Relaxed structures: AuH4CoO4

Sheets with different numbers of layers were taken from layered AuH4CoO4, stacked as in the bulk. Each sheet stands free in vacuum, and its atoms and in-plane lattice relaxed.

A sheet of AuH4CoO4 (P-1), 1 layer, relaxed in rVV10 (doubtful: the cells may differ in a second way, such as a distortion that only some of them made, so their differences needn't come from the stated change):
10
Lattice="6.8884 0.259 0 0.0894 2.9058 0 0 0 17.0153" pbc="T T F"
H 6.628 1.693 6.574
H 1.791 1.988 7.066
O 1.714 2.899 7.429
O 6.214 1.734 7.457
Co 0 0 8.508
Au 3.444 0.129 8.508
O 5.263 0.266 9.586
O 0.763 1.431 9.558
H 5.187 1.176 9.949
H 0.35 1.472 10.441

A sheet of AuH4CoO4 (P-1), 2 layers, relaxed in rVV10 (doubtful: the cells may differ in a second way, such as a distortion that only some of them made, so their differences needn't come from the stated change):
20
Lattice="6.8893 0.2338 0 0.0792 2.9132 0 0 0 21.9324" pbc="T T F"
H 6.403 1.67 6.615
H 1.59 1.987 7.101
O 6.016 1.704 7.51
O 1.512 2.899 7.459
Co 6.715 0.228 8.549
Au 3.24 0.131 8.558
O 5.074 0.285 9.635
O 0.602 1.431 9.567
H 5.039 1.228 9.907
H 0.296 1.422 10.505
H 4.655 2.805 11.427
H 6.723 0.32 12.025
O 6.687 1.264 12.297
O 4.349 2.797 12.366
Au 1.632 1.183 13.374
Co 5.047 1.321 13.383
O 5.824 2.757 14.422
O 3.439 1.328 14.473
H 3.362 2.241 14.832
H 5.437 2.791 15.317
